Sc2HfP2 (P4/mbm)

The starting structure is a calculated one from the Alexandria database (agm003007211).

Method
Structure relaxed by r2SCAN in our DFT code. Also run on that structure: the hybrid HSE06 (our DFT code). Relaxed separately: PBEsol (our DFT code) and the machine-learned potential MACE-MPA-0.

Computing times, on virtual CPUs of a shared AMD EPYC server
Method | k-points | One run
r2SCAN (our DFT code) | 5×5×9 | 40 s on 1 CPU
r2SCAN (VASP) | 5×5×9 | not given
PBEsol (our DFT code) | 5×5×9 | 27 s on 1 CPU
mBEEF (VASP) | 5×5×9 | not given
r2SCAN (our DFT code, second run) | 5×5×9 | 38 s on 1 CPU
HSE06 (our DFT code) | 5×5×9 | 57 s on 6 CPUs
HSE12 (our DFT code) | 5×5×9 | 42 s on 6 CPUs
MACE-MPA-0 | n/a | under 1 s on 1 CPU
One run is the wall time to compute the 10-atom cell from scratch, at fixed geometry with those k-points, plus any analysis of its bands, orbitals and charges, which differs between methods.

The formation energy's elemental references include orthorhombic P. HSE06 tends to make a metal's bands too wide and its moments too large, so a GGA is often nearer to measurement. The density of states is a broadened average over interpolated bands, and can be 20% or more from the value at the Fermi level itself.

Structure
The crystal is tetragonal (P4/mbm). Its primitive cell in fractional coordinates:
a, b, c = 6.998, 6.998, 3.639 Å; α, β, γ = 90°, 90°, 90°
P 0.3515 0.8515 0.5
P 0.6485 0.1485 0.5
P 0.1485 0.3515 0.5
P 0.8515 0.6485 0.5
Sc 0.1573 0.6573 0
Sc 0.8427 0.3427 0
Sc 0.3427 0.1573 0
Sc 0.6573 0.8427 0
Hf 0 0 0.5
Hf 0.5 0.5 0.5

Properties
Formation energy (eV/atom): r2SCAN gives −1.314, PBEsol gives −1.278, MACE-MPA-0 gives −1.192
Volume per atom (Å³): r2SCAN gives 17.82, PBEsol gives 17.19, MACE-MPA-0 gives 17.61
Bulk modulus (GPa): PBEsol gives 116, MACE-MPA-0 gives 113
Density of states at E_F (states/eV per atom): r2SCAN gives 0.74, HSE06 gives 0.61, PBEsol gives 0.78
Shear modulus (GPa): PBEsol gives 82, MACE-MPA-0 gives 72
Debye temperature from elasticity (K): PBEsol gives 457, MACE-MPA-0 gives 430
Highest phonon at Γ (cm⁻¹): PBEsol gives 334, MACE-MPA-0 gives 260

It has no band gap in r2SCAN, and the states at the Fermi level are mainly Sc d and Hf d. It has none in HSE06 or HSE12 either.

Stability
At 0 K, PBEsol finds no imaginary vibration at the zone centre.